Relaxed structures: ZrRu

In ZrRu, every Ru atom was replaced by Li or Os. Each began in the structure of ZrRu, and the atoms and the lattice relaxed within its symmetry.

ZrLi (Pm-3m), relaxed in PBEsol (VASP):
{"group": "Pm-3m", "cell": {"a": 3.321}, "sites": [["Li", "1a", 0, 0, 0], ["Zr", "1b", 0.5, 0.5, 0.5]]}

ZrLi (Pm-3m), relaxed in WC (Quantum ESPRESSO):
{"group": "Pm-3m", "cell": {"a": 3.327}, "sites": [["Li", "1a", 0, 0, 0], ["Zr", "1b", 0.5, 0.5, 0.5]]}

ZrLi (Pm-3m), relaxed in SCAN (VASP):
{"group": "Pm-3m", "cell": {"a": 3.359}, "sites": [["Li", "1a", 0, 0, 0], ["Zr", "1b", 0.5, 0.5, 0.5]]}

ZrOs (Pm-3m), relaxed in WC (Quantum ESPRESSO):
{"group": "Pm-3m", "cell": {"a": 3.253}, "sites": [["Os", "1a", 0, 0, 0], ["Zr", "1b", 0.5, 0.5, 0.5]]}

ZrOs (Pm-3m), relaxed in SCAN (VASP):
{"group": "Pm-3m", "cell": {"a": 3.258}, "sites": [["Os", "1a", 0, 0, 0], ["Zr", "1b", 0.5, 0.5, 0.5]]}

ZrLi (Pm-3m), held on the lattice of ZrRu, relaxed in PBEsol (VASP):
{"group": "Pm-3m", "cell": {"a": 3.232}, "sites": [["Li", "1a", 0, 0, 0], ["Zr", "1b", 0.5, 0.5, 0.5]]}

ZrLi (Pm-3m), held on the lattice of ZrRu, relaxed in WC (Quantum ESPRESSO):
{"group": "Pm-3m", "cell": {"a": 3.237}, "sites": [["Li", "1a", 0, 0, 0], ["Zr", "1b", 0.5, 0.5, 0.5]]}

ZrLi (Pm-3m), held on the lattice of ZrRu, relaxed in SCAN (VASP):
{"group": "Pm-3m", "cell": {"a": 3.256}, "sites": [["Li", "1a", 0, 0, 0], ["Zr", "1b", 0.5, 0.5, 0.5]]}
